Relaxed structures: Au2Cu2SnSb

One point defect at a time was put into Au2Cu2SnSb: Sn-on-Sb antisite; Au vacancy (next to 1 Au, 4 Cu, 4 Sb and 1 Sn). The perfect cell has 30 atoms. Its lattice was held, and the atoms relaxed.

A neutral Sn-on-Sb antisite in Au2Cu2SnSb (I4mm), 30-atom cell, relaxed in r2SCAN:
{"group": "I4", "cell": {"a": 9.415, "c": 12.488}, "sites": [["Au", "2a", 0, 0, 0.6706], ["Au", "2a", 0, 0, 0.9247], ["Au", "8c", 0.0976, 0.2945, 0.1694], ["Au", "8c", 0.0987, 0.3024, 0.43], ["Cu", "4b", 0, 0.5, 0.2979], ["Cu", "8c", 0.0993, 0.8032, 0.3029], ["Cu", "8c", 0.1009, 0.7965, 0.7979], ["Sb", "8c", 0.1016, 0.3012, 0.6523], ["Sn", "2a", 0, 0, 0.145], ["Sn", "2a", 0, 0, 0.4514], ["Sn", "8c", 0.099, 0.2976, 0.9507]]}

A neutral Sn-on-Sb antisite in Au2Cu2SnSb (I4mm), 30-atom cell, relaxed in PBEsol:
{"group": "I4", "cell": {"a": 9.294, "c": 12.523}, "sites": [["Au", "2a", 0, 0, 0.6711], ["Au", "2a", 0, 0, 0.9257], ["Au", "8c", 0.0986, 0.296, 0.1702], ["Au", "8c", 0.0991, 0.3016, 0.4292], ["Cu", "4b", 0, 0.5, 0.2985], ["Cu", "8c", 0.0993, 0.8024, 0.3019], ["Cu", "8c", 0.1004, 0.7975, 0.7986], ["Sb", "8c", 0.1009, 0.301, 0.6494], ["Sn", "2a", 0, 0, 0.1441], ["Sn", "2a", 0, 0, 0.4536], ["Sn", "8c", 0.0995, 0.2981, 0.9528]]}

A neutral Au vacancy (next to 1 Au, 4 Cu, 4 Sb and 1 Sn) in Au2Cu2SnSb (I4mm), 30-atom cell, relaxed in r2SCAN:
{"group": "I4", "cell": {"a": 9.415, "c": 12.488}, "sites": [["Au", "2a", 0, 0, 0.532], ["Au", "8c", 0.1003, 0.3058, 0.7709], ["Au", "8c", 0.1082, 0.2994, 0.0282], ["Cu", "4b", 0, 0.5, 0.4044], ["Cu", "8c", 0.0887, 0.8141, 0.3903], ["Cu", "8c", 0.0931, 0.8058, 0.9001], ["Sb", "2a", 0, 0, 0.7543], ["Sb", "8c", 0.104, 0.299, 0.2544], ["Sn", "2a", 0, 0, 0.0645], ["Sn", "8c", 0.1003, 0.2996, 0.5486]]}

A neutral Au vacancy (next to 1 Au, 4 Cu, 4 Sb and 1 Sn) in Au2Cu2SnSb (I4mm), 30-atom cell, relaxed in PBEsol:
{"group": "I4", "cell": {"a": 9.294, "c": 12.523}, "sites": [["Au", "2a", 0, 0, 0.5296], ["Au", "8c", 0.0992, 0.305, 0.7718], ["Au", "8c", 0.1074, 0.3003, 0.0277], ["Cu", "4b", 0, 0.5, 0.4038], ["Cu", "8c", 0.0882, 0.8129, 0.3894], ["Cu", "8c", 0.0915, 0.8106, 0.9013], ["Sb", "2a", 0, 0, 0.7488], ["Sb", "8c", 0.1054, 0.2992, 0.2515], ["Sn", "2a", 0, 0, 0.0736], ["Sn", "8c", 0.101, 0.3, 0.5509]]}
